Relaxed structures: PbCdSSe

In PbCdSSe, every Cd atom was replaced by Mg, Zn or Hg. Each began in the structure of PbCdSSe, and the atoms and the lattice relaxed within its symmetry.

PbCdSSe (P2/m), unstable to distortion according to a learned potential, relaxed in PBEsol (VASP):
{"group": "P2/m", "cell": {"a": 7.068, "b": 4.087, "c": 7.072, "beta": 109.34}, "sites": [["Cd", "2n", 0.253, 0.5, 0.7578], ["Pb", "2m", 0.2468, 0, 0.2394], ["S", "1b", 0, 0.5, 0], ["S", "1d", 0.5, 0, 0], ["Se", "1c", 0, 0, 0.5], ["Se", "1h", 0.5, 0.5, 0.5]]}

PbMgSSe (P2/m), unstable to distortion according to a learned potential, relaxed in PBEsol (VASP):
{"group": "P2/m", "cell": {"a": 7.018, "b": 4.058, "c": 7.021, "beta": 109.36}, "sites": [["Mg", "2n", 0.2531, 0.5, 0.7605], ["Pb", "2m", 0.2465, 0, 0.2409], ["S", "1b", 0, 0.5, 0], ["S", "1d", 0.5, 0, 0], ["Se", "1c", 0, 0, 0.5], ["Se", "1h", 0.5, 0.5, 0.5]]}

PbZnSSe (P2/m), unstable to distortion according to a learned potential, relaxed in PBEsol (VASP):
{"group": "P2/m", "cell": {"a": 6.897, "b": 4.002, "c": 6.901, "beta": 109.22}, "sites": [["Pb", "2m", 0.2369, 0, 0.2468], ["S", "1b", 0, 0.5, 0], ["S", "1c", 0, 0, 0.5], ["Se", "1d", 0.5, 0, 0], ["Se", "1h", 0.5, 0.5, 0.5], ["Zn", "2n", 0.248, 0.5, 0.7477]]}

PbHgSSe (P2/m), unstable to distortion according to a learned potential, relaxed in PBEsol (VASP):
{"group": "P2/m", "cell": {"a": 7.077, "b": 4.105, "c": 7.081, "beta": 109.3}, "sites": [["Hg", "2n", 0.252, 0.5, 0.7552], ["Pb", "2m", 0.2474, 0, 0.2375], ["S", "1b", 0, 0.5, 0], ["S", "1d", 0.5, 0, 0], ["Se", "1c", 0, 0, 0.5], ["Se", "1h", 0.5, 0.5, 0.5]]}

PbMgSSe (P2/m), held on the lattice of PbCdSSe, relaxed in r2SCAN (VASP):
{"group": "P2/m", "cell": {"a": 7.152, "b": 4.131, "c": 7.154, "beta": 109.39}, "sites": [["Mg", "2n", 0.2527, 0.5, 0.7595], ["Pb", "2m", 0.2468, 0, 0.2414], ["S", "1b", 0, 0.5, 0], ["S", "1d", 0.5, 0, 0], ["Se", "1c", 0, 0, 0.5], ["Se", "1h", 0.5, 0.5, 0.5]]}

PbMgSSe (P2/m), held on the lattice of PbCdSSe, relaxed in PBEsol (VASP):
{"group": "P2/m", "cell": {"a": 7.067, "b": 4.087, "c": 7.072, "beta": 109.34}, "sites": [["Mg", "2n", 0.253, 0.5, 0.7606], ["Pb", "2m", 0.2466, 0, 0.2412], ["S", "1b", 0, 0.5, 0], ["S", "1d", 0.5, 0, 0], ["Se", "1c", 0, 0, 0.5], ["Se", "1h", 0.5, 0.5, 0.5]]}
